Monoclinic CuBSSe from first principles

The starting structure is a calculated one from the Open Quantum Materials Database.

Our DFT code relaxed the cell in HSE06, with our DFT code's soft PAW datasets, plane waves to 420 eV, Gaussian smearing of 0.02 eV. That geometry also served for r2SCAN+SOC (our DFT code). A copy was also relaxed with r2SCAN (our DFT code) and the machine-learned potential PET-OMAD-S.

Computing times, on virtual CPUs of a shared AMD EPYC server
Method | k-points | One run
HSE06 (our DFT code) | 6×6×6 | 2 min on 4 CPUs
HSE06 (VASP) | 3×3×3 | not given
r2SCAN (our DFT code) | 6×6×6 | 1.7 min on 1 CPU
r2SCAN+SOC (our DFT code) | 6×6×6 | 2.1 min on 2 CPUs
HISS (our DFT code) | 3×3×3 | 62 s on 1 CPU
PET-OMAD-S | n/a | under 1 s on 1 CPU
One run is the wall time to compute the 8-atom cell from scratch, at fixed geometry with those k-points, plus any analysis of its bands, orbitals and charges, which differs between methods. Semilocal runs correct the energies, forces and stresses of HSE06 (VASP) for a coarse k-mesh, and a single run's time leaves them out.

The formation energy's elemental references include the S8 molecule.

The crystal is monoclinic (Cc). Its primitive cell in POSCAR format:
CuBSSe
1.0
3.6648 -3.6648 -0.0007
3.6648 3.6648 -0.0007
-3.5427 0 4.6194
B S Cu Se
2 2 2 2
Direct
0.638 0.4073 0.5004
0.4073 0.638 0.0004
0.7093 0.5182 0.2506
0.5182 0.7093 0.7506
0.8646 0.1363 0.9995
0.1363 0.8646 0.4995
0.0176 0.3186 0.7499
0.3186 0.0176 0.2499

Cu has 2 S at 2.29 and 2 Se at 2.41 to 2.42 Å; B has 2 S at 1.94 and 2 Se at 2.08 Å.

Property | HSE06 | r2SCAN | r2SCAN+SOC | PET-OMAD-S
Band gap (eV) | 2.37 | 1.65 | 1.63 | n/a
Formation energy (eV/atom) | −0.345 | −0.318 | n/a | −0.280
Volume per atom (Å³) | 15.51 | 15.41 | n/a | 15.07
Bulk modulus (GPa) | n/a | n/a | n/a | 109
Harmonic-mean electron mass (m_e) | n/a | 0.429 | 0.420 | n/a
Harmonic-mean hole mass (m_e) | n/a | 0.40 | 0.42 | n/a

In HSE06 the gap is direct; the valence edge is mainly Cu d, Se p and S p.

At 0 K, PBEsol in our DFT code finds no imaginary vibration at the zone centre.